Relaxed structures: NbAu2

In NbAu2, one Au atom in 18 was replaced by Ni, Pd or Cd. All runs used one cell of 27 atoms, in which the atoms and the lattice relaxed.

Ni substituting for Au in NbAu2 (P6/mmm), 1 in 18, relaxed in r2SCAN:
{"group": "P-62m", "cell": {"a": 8.029, "c": 8.199}, "sites": [["Au", "2d", "1/3", "2/3", 0.5], ["Au", "2e", 0, 0, 0.1747], ["Au", "3g", 0, 0.6784, 0.5], ["Au", "4h", "1/3", "2/3", 0.1668], ["Au", "6i", 0, 0.6662, 0.1667], ["Nb", "3f", 0, 0.3318, 0], ["Nb", "6i", 0, 0.3279, 0.3361], ["Ni", "1b", 0, 0, 0.5]]}

Ni substituting for Au in NbAu2 (P6/mmm), 1 in 18, relaxed in PBEsol:
{"group": "P-62m", "cell": {"a": 7.963, "c": 8.155}, "sites": [["Au", "2c", "1/3", "2/3", 0], ["Au", "2e", 0, 0, 0.3258], ["Au", "3f", 0, 0.3218, 0], ["Au", "4h", "1/3", "2/3", 0.3332], ["Au", "6i", 0, 0.3338, 0.3333], ["Nb", "3g", 0, 0.6684, 0.5], ["Nb", "6i", 0, 0.6717, 0.1641], ["Ni", "1a", 0, 0, 0]]}

Ni substituting for Au in NbAu2 (P6/mmm), 1 in 18, relaxed in r2SCAN+rVV10:
{"group": "P-62m", "cell": {"a": 7.996, "c": 8.169}, "sites": [["Au", "2c", "1/3", "2/3", 0], ["Au", "2e", 0, 0, 0.3254], ["Au", "3f", 0, 0.3217, 0], ["Au", "4h", "1/3", "2/3", 0.3332], ["Au", "6i", 0, 0.3338, 0.3333], ["Nb", "3g", 0, 0.6682, 0.5], ["Nb", "6i", 0, 0.6718, 0.164], ["Ni", "1a", 0, 0, 0]]}

Ni substituting for Au in NbAu2 (P6/mmm), 1 in 18, relaxed in HSE06:
{"group": "P-62m", "cell": {"a": 8.026, "c": 8.148}, "sites": [["Au", "2d", "1/3", "2/3", 0.5], ["Au", "2e", 0, 0, 0.1746], ["Au", "3g", 0, 0.6779, 0.5], ["Au", "4h", "1/3", "2/3", 0.1668], ["Au", "6i", 0, 0.6662, 0.1668], ["Nb", "3f", 0, 0.3319, 0], ["Nb", "6i", 0, 0.328, 0.3363], ["Ni", "1b", 0, 0, 0.5]]}

Ni substituting for Au in NbAu2 (P6/mmm), 1 in 18, relaxed in HSE12s:
{"group": "P-62m", "cell": {"a": 8.026, "c": 8.141}, "sites": [["Au", "2d", "1/3", "2/3", 0.5], ["Au", "2e", 0, 0, 0.1751], ["Au", "3g", 0, 0.6779, 0.5], ["Au", "4h", "1/3", "2/3", 0.1668], ["Au", "6i", 0, 0.6662, 0.1668], ["Nb", "3f", 0, 0.3319, 0], ["Nb", "6i", 0, 0.328, 0.3364], ["Ni", "1b", 0, 0, 0.5]]}

Pd substituting for Au in NbAu2 (P6/mmm), 1 in 18, relaxed in r2SCAN:
{"group": "P-62m", "cell": {"a": 8.057, "c": 8.217}, "sites": [["Au", "2c", "1/3", "2/3", 0], ["Au", "2e", 0, 0, 0.3315], ["Au", "3f", 0, 0.3311, 0], ["Au", "4h", "1/3", "2/3", 0.3333], ["Au", "6i", 0, 0.3336, 0.3333], ["Nb", "3g", 0, 0.6675, 0.5], ["Nb", "6i", 0, 0.6704, 0.1646], ["Pd", "1a", 0, 0, 0]]}

Pd substituting for Au in NbAu2 (P6/mmm), 1 in 18, relaxed in PBEsol:
{"group": "P-62m", "cell": {"a": 7.989, "c": 8.173}, "sites": [["Au", "2c", "1/3", "2/3", 0], ["Au", "2e", 0, 0, 0.3316], ["Au", "3f", 0, 0.3311, 0], ["Au", "4h", "1/3", "2/3", 0.3333], ["Au", "6i", 0, 0.3336, 0.3333], ["Nb", "3g", 0, 0.6677, 0.5], ["Nb", "6i", 0, 0.6703, 0.1648], ["Pd", "1a", 0, 0, 0]]}

Pd substituting for Au in NbAu2 (P6/mmm), 1 in 18, relaxed in r2SCAN+rVV10:
{"group": "P-62m", "cell": {"a": 8.023, "c": 8.187}, "sites": [["Au", "2d", "1/3", "2/3", 0.5], ["Au", "2e", 0, 0, 0.1685], ["Au", "3g", 0, 0.6689, 0.5], ["Au", "4h", "1/3", "2/3", 0.1667], ["Au", "6i", 0, 0.6664, 0.1667], ["Nb", "3f", 0, 0.3325, 0], ["Nb", "6i", 0, 0.3297, 0.3353], ["Pd", "1b", 0, 0, 0.5]]}

Pd substituting for Au in NbAu2 (P6/mmm), 1 in 18, relaxed in HSE06:
{"group": "P-62m", "cell": {"a": 8.052, "c": 8.167}, "sites": [["Au", "2c", "1/3", "2/3", 0], ["Au", "2e", 0, 0, 0.3316], ["Au", "3f", 0, 0.3313, 0], ["Au", "4h", "1/3", "2/3", 0.3333], ["Au", "6i", 0, 0.3335, 0.3333], ["Nb", "3g", 0, 0.6675, 0.5], ["Nb", "6i", 0, 0.6706, 0.1644], ["Pd", "1a", 0, 0, 0]]}

Pd substituting for Au in NbAu2 (P6/mmm), 1 in 18, relaxed in HSE12s:
{"group": "P-62m", "cell": {"a": 8.052, "c": 8.162}, "sites": [["Au", "2c", "1/3", "2/3", 0], ["Au", "2e", 0, 0, 0.3316], ["Au", "3f", 0, 0.3314, 0], ["Au", "4h", "1/3", "2/3", 0.3333], ["Au", "6i", 0, 0.3336, 0.3333], ["Nb", "3g", 0, 0.6675, 0.5], ["Nb", "6i", 0, 0.6707, 0.1643], ["Pd", "1a", 0, 0, 0]]}

Cd substituting for Au in NbAu2 (P6/mmm), 1 in 18, relaxed in r2SCAN:
{"group": "P-62m", "cell": {"a": 8.087, "c": 8.249}, "sites": [["Au", "2c", "1/3", "2/3", 0], ["Au", "2e", 0, 0, 0.3319], ["Au", "3f", 0, 0.3305, 0], ["Au", "4h", "1/3", "2/3", 0.3336], ["Au", "6i", 0, 0.332, 0.3331], ["Cd", "1a", 0, 0, 0], ["Nb", "3g", 0, 0.6651, 0.5], ["Nb", "6i", 0, 0.6601, 0.1692]]}

Cd substituting for Au in NbAu2 (P6/mmm), 1 in 18, relaxed in PBEsol:
{"group": "P-62m", "cell": {"a": 8.018, "c": 8.199}, "sites": [["Au", "2c", "1/3", "2/3", 0], ["Au", "2e", 0, 0, 0.3322], ["Au", "3f", 0, 0.3308, 0], ["Au", "4h", "1/3", "2/3", 0.3336], ["Au", "6i", 0, 0.3321, 0.3332], ["Cd", "1a", 0, 0, 0], ["Nb", "3g", 0, 0.6652, 0.5], ["Nb", "6i", 0, 0.6604, 0.169]]}

Cd substituting for Au in NbAu2 (P6/mmm), 1 in 18, relaxed in r2SCAN+rVV10:
{"group": "P-62m", "cell": {"a": 8.053, "c": 8.218}, "sites": [["Au", "2d", "1/3", "2/3", 0.5], ["Au", "2e", 0, 0, 0.1681], ["Au", "3g", 0, 0.6695, 0.5], ["Au", "4h", "1/3", "2/3", 0.1664], ["Au", "6i", 0, 0.6679, 0.1668], ["Cd", "1b", 0, 0, 0.5], ["Nb", "3f", 0, 0.3348, 0], ["Nb", "6i", 0, 0.3397, 0.3309]]}

Cd substituting for Au in NbAu2 (P6/mmm), 1 in 18, relaxed in HSE06:
{"group": "P-62m", "cell": {"a": 8.083, "c": 8.207}, "sites": [["Au", "2d", "1/3", "2/3", 0.5], ["Au", "2e", 0, 0, 0.1679], ["Au", "3g", 0, 0.6692, 0.5], ["Au", "4h", "1/3", "2/3", 0.1664], ["Au", "6i", 0, 0.6679, 0.1669], ["Cd", "1b", 0, 0, 0.5], ["Nb", "3f", 0, 0.3349, 0], ["Nb", "6i", 0, 0.3399, 0.3308]]}

Cd substituting for Au in NbAu2 (P6/mmm), 1 in 18, relaxed in HSE12s:
{"group": "P-62m", "cell": {"a": 8.085, "c": 8.199}, "sites": [["Au", "2d", "1/3", "2/3", 0.5], ["Au", "2e", 0, 0, 0.168], ["Au", "3g", 0, 0.6693, 0.5], ["Au", "4h", "1/3", "2/3", 0.1664], ["Au", "6i", 0, 0.6679, 0.1669], ["Cd", "1b", 0, 0, 0.5], ["Nb", "3f", 0, 0.335, 0], ["Nb", "6i", 0, 0.3399, 0.3308]]}
